Relaxed structures: Hf6NiSi2

In Hf6NiSi2, one Si atom in 6 was replaced by Al or Ge. All runs used one cell of 27 atoms, in which the atoms and the lattice relaxed.

Hf6NiSi2 (P-62m), relaxed in r2SCAN:
{"group": "P-62m", "cell": {"a": 7.456, "c": 3.464}, "sites": [["Hf", "3f", 0, 0.7469, 0], ["Hf", "3g", 0, 0.4084, 0.5], ["Ni", "1b", 0, 0, 0.5], ["Si", "2c", "1/3", "2/3", 0]]}

Hf6NiSi2 (started in P-62m), relaxed in PBEsol:
{"group": "P31m", "cell": {"a": 7.408, "c": 3.432}, "sites": [["Hf", "3c", 0, 0.4083, 0], ["Hf", "3c", 0, 0.7455, 0.4999], ["Ni", "1a", 0, 0, 0.9999], ["Si", "2b", "1/3", "2/3", 0.5001]]}

Hf6NiSi2 (P-62m), relaxed in HSE06:
{"group": "P-62m", "cell": {"a": 7.496, "c": 3.453}, "sites": [["Hf", "3f", 0, 0.7476, 0], ["Hf", "3g", 0, 0.4085, 0.5], ["Ni", "1b", 0, 0, 0.5], ["Si", "2c", "1/3", "2/3", 0]]}

Al substituting for Si in Hf6NiSi2 (P-62m), 1 in 6, relaxed in r2SCAN:
{"group": "R3", "cell": {"a": 13.039, "c": 10.273}, "sites": [["Al", "3a", 0, 0, 0.1665], ["Hf", "9b", 0.06, 0.865, 0.6673], ["Hf", "9b", 0.0628, 0.8596, 0.9992], ["Hf", "9b", 0.063, 0.8595, 0.3336], ["Hf", "9b", 0.1674, 0.415, 0.8325], ["Hf", "9b", 0.1693, 0.4184, 0.502], ["Hf", "9b", 0.1698, 0.4196, 0.1655], ["Ni", "9b", 0.0016, 0.3334, 0.3333], ["Si", "3a", 0, 0, 0.4924], ["Si", "3a", 0, 0, 0.841], ["Si", "9b", 0.0003, 0.6654, 0.1667]]}

Al substituting for Si in Hf6NiSi2 (P-62m), 1 in 6, relaxed in PBEsol:
{"group": "R3", "cell": {"a": 12.954, "c": 10.181}, "sites": [["Al", "3a", 0, 0, 0.1666], ["Hf", "9b", 0.06, 0.8649, 0.6671], ["Hf", "9b", 0.0629, 0.8597, 0.9988], ["Hf", "9b", 0.0632, 0.8597, 0.3341], ["Hf", "9b", 0.1686, 0.4155, 0.8325], ["Hf", "9b", 0.1703, 0.419, 0.5019], ["Hf", "9b", 0.1707, 0.42, 0.1656], ["Ni", "9b", 0.0014, 0.3334, 0.3333], ["Si", "3a", 0, 0, 0.493], ["Si", "3a", 0, 0, 0.8402], ["Si", "9b", 0.0003, 0.6656, 0.1667]]}

Al substituting for Si in Hf6NiSi2 (P-62m), 1 in 6, relaxed in HSE06:
{"group": "R3", "cell": {"a": 13.094, "c": 10.271}, "sites": [["Al", "3a", 0, 0, 0.1665], ["Hf", "9b", 0.0599, 0.8649, 0.6675], ["Hf", "9b", 0.0626, 0.8592, 0.9989], ["Hf", "9b", 0.0628, 0.8591, 0.3336], ["Hf", "9b", 0.1668, 0.4147, 0.8325], ["Hf", "9b", 0.1688, 0.4183, 0.502], ["Hf", "9b", 0.1694, 0.4194, 0.1654], ["Ni", "9b", 0.0001, 0.335, 0.9999], ["Si", "3a", 0, 0, 0.4924], ["Si", "3a", 0, 0, 0.841], ["Si", "9b", 0.0004, 0.6655, 0.1667]]}

Ge substituting for Si in Hf6NiSi2 (P-62m), 1 in 6, relaxed in r2SCAN:
{"group": "R3", "cell": {"a": 12.92, "c": 10.42}, "sites": [["Ge", "3a", 0, 0, 0.1668], ["Hf", "9b", 0.061, 0.8635, 0.6667], ["Hf", "9b", 0.0613, 0.8628, 0.3353], ["Hf", "9b", 0.0615, 0.8628, 0.9981], ["Hf", "9b", 0.168, 0.4166, 0.8329], ["Hf", "9b", 0.1685, 0.4176, 0.1669], ["Hf", "9b", 0.1687, 0.4178, 0.5002], ["Ni", "9b", 0.0006, 0.3336, 0], ["Si", "3a", 0, 0, 0.5002], ["Si", "3a", 0, 0, 0.833], ["Si", "9b", 0.0002, 0.6672, 0.1666]]}

Ge substituting for Si in Hf6NiSi2 (P-62m), 1 in 6, relaxed in PBEsol:
{"group": "R3", "cell": {"a": 12.841, "c": 10.314}, "sites": [["Ge", "3a", 0, 0, 0.1668], ["Hf", "9b", 0.061, 0.8636, 0.6666], ["Hf", "9b", 0.0614, 0.8629, 0.3353], ["Hf", "9b", 0.0615, 0.8629, 0.998], ["Hf", "9b", 0.169, 0.4171, 0.833], ["Hf", "9b", 0.1694, 0.4181, 0.1668], ["Hf", "9b", 0.1696, 0.4182, 0.5003], ["Ni", "9b", 0.0004, 0.3336, 0], ["Si", "3a", 0, 0, 0.5003], ["Si", "3a", 0, 0, 0.8328], ["Si", "9b", 0.0001, 0.6672, 0.1666]]}

Ge substituting for Si in Hf6NiSi2 (P-62m), 1 in 6, relaxed in HSE06:
{"group": "R3", "cell": {"a": 12.995, "c": 10.378}, "sites": [["Ge", "3a", 0, 0, 0.1668], ["Hf", "9b", 0.061, 0.8634, 0.6667], ["Hf", "9b", 0.0613, 0.8629, 0.3356], ["Hf", "9b", 0.0614, 0.8627, 0.9977], ["Hf", "9b", 0.1676, 0.4164, 0.8329], ["Hf", "9b", 0.168, 0.4174, 0.1671], ["Hf", "9b", 0.1683, 0.4176, 0.5], ["Ni", "9b", 0.0008, 0.3336, 0], ["Si", "3a", 0, 0, 0.5003], ["Si", "3a", 0, 0, 0.8329], ["Si", "9b", 0.0002, 0.6673, 0.1667]]}
